Relaxed structures: Ca2SnTe3

The amount of Bi in Ca2SnTe3 was varied, by putting it in place of one Sn atom in cells of 54 and 30 atoms. In each cell the atoms and the lattice relaxed.

Ca2SnTe3 (Immm), relaxed in PBEsol:
{"group": "Immm", "cell": {"a": 4.456, "b": 6.302, "c": 13.44}, "sites": [["Ca", "4i", 0, 0, 0.3342], ["Sn", "2a", 0, 0, 0], ["Te", "2d", 0, 0.5, 0], ["Te", "4j", 0, 0.5, 0.3328]]}

Bi substituting for Sn in Ca2SnTe3 (Immm), 11.1% Bi, relaxed in PBEsol (doubtful: the k-mesh, or the interpolation on it, may be too coarse):
{"group": "C2/m", "cell": {"a": 23.218, "b": 13.417, "c": 13.369, "beta": 125.15}, "sites": [["Bi", "2a", 0, 0, 0], ["Ca", "4g", 0, 0.3346, 0], ["Ca", "8j", 0, 0.3353, 0.3338], ["Ca", "8j", 0.1671, 0.1663, 0.6671], ["Ca", "8j", 0.1678, 0.1653, 0.3342], ["Ca", "8j", 0.1678, 0.1653, 0.0014], ["Sn", "4i", 0.0001, 0, 0.3356], ["Sn", "4i", 0.1653, 0.5, 0.6653], ["Sn", "4i", 0.1667, 0.5, 0.3336], ["Sn", "4i", 0.1669, 0.5, 0.0001], ["Te", "2d", 0, 0.5, 0.5], ["Te", "4h", 0, 0.1674, 0.5], ["Te", "4i", 0.0001, 0.5, 0.1667], ["Te", "4i", 0.1665, 0, 0.5002], ["Te", "4i", 0.1667, 0, 0.833], ["Te", "4i", 0.1712, 0, 0.1712], ["Te", "8j", 0, 0.1653, 0.8346], ["Te", "8j", 0.1659, 0.3324, 0.8333], ["Te", "8j", 0.1659, 0.3324, 0.4986], ["Te", "8j", 0.1664, 0.3325, 0.1664]]}

Bi substituting for Sn in Ca2SnTe3 (Immm), 11.1% Bi, relaxed in HSE06:
{"group": "Immm", "cell": {"a": 13.544, "b": 13.583, "c": 19.196}, "sites": [["Bi", "2a", 0, 0, 0], ["Ca", "4g", 0, 0.3349, 0], ["Ca", "8l", 0, 0.334, 0.3329], ["Ca", "8n", 0.1664, 0.165, 0.5], ["Ca", "16o", 0.1665, 0.1655, 0.1679], ["Sn", "4e", 0.1644, 0.5, 0.5], ["Sn", "4i", 0, 0, 0.3342], ["Sn", "8m", 0.1668, 0.5, 0.1668], ["Te", "2c", 0, 0, 0.5], ["Te", "4f", 0.1668, 0.5, 0], ["Te", "4h", 0, 0.3331, 0.5], ["Te", "4i", 0, 0, 0.1715], ["Te", "8l", 0, 0.3327, 0.1664], ["Te", "8m", 0.1666, 0.5, 0.3334], ["Te", "8n", 0.1642, 0.1644, 0], ["Te", "16o", 0.1673, 0.1676, 0.3342]]}

Bi substituting for Sn in Ca2SnTe3 (Immm), 20% Bi, relaxed in PBEsol (doubtful: the k-mesh, or the interpolation on it, may be too coarse):
{"group": "C2/m", "cell": {"a": 14.812, "b": 13.396, "c": 10.943, "beta": 119.28}, "sites": [["Bi", "2a", 0, 0, 0], ["Ca", "4g", 0, 0.3352, 0], ["Ca", "8j", 0.1008, 0.1656, 0.4019], ["Ca", "8j", 0.1996, 0.3349, 0.7985], ["Sn", "4i", 0.0981, 0.5, 0.3979], ["Sn", "4i", 0.2016, 0, 0.7974], ["Te", "2c", 0, 0, 0.5], ["Te", "4h", 0, 0.3324, 0.5], ["Te", "4i", 0.1024, 0.5, 0.9031], ["Te", "4i", 0.205, 0, 0.3079], ["Te", "8j", 0.0993, 0.1657, 0.9008], ["Te", "8j", 0.1995, 0.3321, 0.299]]}

Bi substituting for Sn in Ca2SnTe3 (Immm), 20% Bi, relaxed in r2SCAN (doubtful: the k-mesh, or the interpolation on it, may be too coarse):
{"group": "C2/m", "cell": {"a": 15.003, "b": 13.577, "c": 11.089, "beta": 119.2}, "sites": [["Bi", "2a", 0, 0, 0], ["Ca", "4g", 0, 0.3355, 0], ["Ca", "8j", 0.1009, 0.1653, 0.4018], ["Ca", "8j", 0.1994, 0.3349, 0.7986], ["Sn", "4i", 0.0988, 0.5, 0.3995], ["Sn", "4i", 0.2023, 0, 0.7977], ["Te", "2c", 0, 0, 0.5], ["Te", "4h", 0, 0.3319, 0.5], ["Te", "4i", 0.1032, 0.5, 0.9041], ["Te", "4i", 0.2066, 0, 0.3099], ["Te", "8j", 0.0988, 0.1657, 0.9014], ["Te", "8j", 0.1998, 0.3319, 0.299]]}

Bi substituting for Sn in Ca2SnTe3 (Immm), 20% Bi, relaxed in HSE06:
{"group": "C2/m", "cell": {"a": 14.986, "b": 13.557, "c": 11.077, "beta": 119.1}, "sites": [["Bi", "2a", 0, 0, 0], ["Ca", "4g", 0, 0.3355, 0], ["Ca", "8j", 0.1008, 0.1652, 0.4016], ["Ca", "8j", 0.1992, 0.3348, 0.7986], ["Sn", "4i", 0.0995, 0.5, 0.4003], ["Sn", "4i", 0.2025, 0, 0.7984], ["Te", "2c", 0, 0, 0.5], ["Te", "4h", 0, 0.3323, 0.5], ["Te", "4i", 0.1039, 0.5, 0.9051], ["Te", "4i", 0.2078, 0, 0.3113], ["Te", "8j", 0.0987, 0.165, 0.902], ["Te", "8j", 0.1999, 0.3323, 0.299]]}
